Triclinic Li2HgSnS2Te2 from first principles

This crystal was modelled from Cu2HgSnS2Te2 (Fmm2) by replacing Cu by Li, then rearranging the Li and Sn atoms into a pattern of space group P1.

r2SCAN: meta-GGA DFT (VASP), gave the structure
HSE06: hybrid DFT (VASP), at the r2SCAN geometry

Computing times, on virtual CPUs of a shared Intel Xeon server
Method | k-points | One run
r2SCAN (VASP) | 4×4×3 | not given
r2SCAN (GPAW) | 4×4×3 | 20 min on 8 CPUs
HSE06 (VASP) | 2×2×2 | not given
One run is the wall time to compute the 16-atom cell from scratch, at fixed geometry with those k-points, plus any analysis of its bands, orbitals and charges, which differs between methods.

An atom moved by 1.3 Å as the cell relaxed, so its bonds may not be those that it was built with. Spin-orbit coupling is left out of the properties listed below, though the crystal holds Hg and Te. The formation energy's elemental references include the S8 molecule. In r2SCAN another ordering, of space group C2, lies 48 meV/atom lower.

The crystal is triclinic (P1). Its primitive cell in extended XYZ format, in Å:
16
Lattice="4.3209 0.1966 5.7129 4.4763 -0.0776 -5.8269 0.1131 8.9521 0.1894" pbc="T T T"
S 4.22 6.987 4.85
S 4.553 1.972 -1.361
S 4.353 2.669 4.957
S 4.69 6.902 -1.005
Li 6.609 2.389 -0.029
Li 2.211 6.434 -0.024
Li 2.327 2.146 -0.22
Li 4.138 4.776 3.832
Sn 6.768 6.812 0.36
Sn 4.732 8.914 -2.438
Te 2.811 4.274 1.474
Te 6.568 9.071 2.023
Te 6.415 4.569 1.948
Te 2.361 8.778 1.638
Hg 4.78 4.02 -3.554
Hg 3.659 1.163 3.288

Band gap (eV): r2SCAN gives 1.09, HSE06 gives 1.55
Formation energy (eV/atom): r2SCAN gives −0.662
Volume per atom (Å³): r2SCAN gives 28.38
Harmonic-mean electron mass (m_e): r2SCAN gives 0.258

In r2SCAN the gap is direct in this ordered cell; the valence edge is mainly Te p. PBEsol in the program GPAW disagrees on the band gap, giving 0.67 eV. The machine-learned potential PET-OMAD-S+D3(BJ) has no result, as it relaxes the crystal to another structure.